Relaxed structures: TaNb3As2N2

Hydrostatic pressure was applied to TaNb3As2N2. The atoms and the lattice relaxed at each pressure.

TaNb3As2N2 (Cm), at 1.5 GPa, relaxed in r2SCAN (VASP):
{"group": "Cm", "cell": {"a": 11.377, "b": 3.116, "c": 6.551, "beta": 105.53}, "sites": [["As", "2a", 0.0836, 0, 0.5363], ["As", "2a", 0.3326, 0.5, 0.6619], ["N", "2a", 0.0824, 0, 0.0476], ["N", "2a", 0.3285, 0.5, 0.158], ["Nb", "2a", 0.2486, 0, 0.9073], ["Nb", "2a", 0.2497, 0, 0.3337], ["Nb", "2a", 0.4909, 0, 0.2225], ["Ta", "2a", 0.0143, 0.5, 0.798]]}

TaNb3As2N2 (Cm), at 1.5 GPa, relaxed in PBEsol (VASP):
{"group": "Cm", "cell": {"a": 11.262, "b": 3.092, "c": 6.534, "beta": 105.67}, "sites": [["As", "2a", 0.0838, 0, 0.5367], ["As", "2a", 0.3306, 0.5, 0.6604], ["N", "2a", 0.0823, 0, 0.0486], ["N", "2a", 0.3298, 0.5, 0.1587], ["Nb", "2a", 0.2484, 0, 0.909], ["Nb", "2a", 0.2498, 0, 0.3321], ["Nb", "2a", 0.4915, 0, 0.2212], ["Ta", "2a", 0.0141, 0.5, 0.7986]]}

TaNb3As2N2 (Cm), at 3 GPa, relaxed in r2SCAN (VASP):
{"group": "Cm", "cell": {"a": 11.348, "b": 3.11, "c": 6.54, "beta": 105.54}, "sites": [["As", "2a", 0.0836, 0, 0.5363], ["As", "2a", 0.3324, 0.5, 0.6616], ["N", "2a", 0.0824, 0, 0.0478], ["N", "2a", 0.3287, 0.5, 0.158], ["Nb", "2a", 0.2485, 0, 0.9072], ["Nb", "2a", 0.2498, 0, 0.3339], ["Nb", "2a", 0.4909, 0, 0.2226], ["Ta", "2a", 0.0143, 0.5, 0.7979]]}

TaNb3As2N2 (Cm), at 3 GPa, relaxed in PBEsol (VASP):
{"group": "Cm", "cell": {"a": 11.234, "b": 3.086, "c": 6.523, "beta": 105.68}, "sites": [["As", "2a", 0.0838, 0, 0.5368], ["As", "2a", 0.3305, 0.5, 0.6602], ["N", "2a", 0.0823, 0, 0.0487], ["N", "2a", 0.33, 0.5, 0.1587], ["Nb", "2a", 0.2484, 0, 0.9089], ["Nb", "2a", 0.2499, 0, 0.3322], ["Nb", "2a", 0.4916, 0, 0.2212], ["Ta", "2a", 0.014, 0.5, 0.7985]]}

TaNb3As2N2 (Cm), at 4.5 GPa, relaxed in r2SCAN (VASP):
{"group": "Cm", "cell": {"a": 11.319, "b": 3.104, "c": 6.528, "beta": 105.55}, "sites": [["As", "2a", 0.0836, 0, 0.5364], ["As", "2a", 0.3322, 0.5, 0.6614], ["N", "2a", 0.0824, 0, 0.0479], ["N", "2a", 0.3289, 0.5, 0.1581], ["Nb", "2a", 0.2485, 0, 0.9071], ["Nb", "2a", 0.2498, 0, 0.334], ["Nb", "2a", 0.491, 0, 0.2226], ["Ta", "2a", 0.0142, 0.5, 0.7978]]}

TaNb3As2N2 (Cm), at 4.5 GPa, relaxed in PBEsol (VASP):
{"group": "Cm", "cell": {"a": 11.207, "b": 3.081, "c": 6.512, "beta": 105.69}, "sites": [["As", "2a", 0.0838, 0, 0.5368], ["As", "2a", 0.3303, 0.5, 0.6601], ["N", "2a", 0.0823, 0, 0.0488], ["N", "2a", 0.3302, 0.5, 0.1588], ["Nb", "2a", 0.2485, 0, 0.9088], ["Nb", "2a", 0.2499, 0, 0.3323], ["Nb", "2a", 0.4916, 0, 0.2213], ["Ta", "2a", 0.014, 0.5, 0.7984]]}
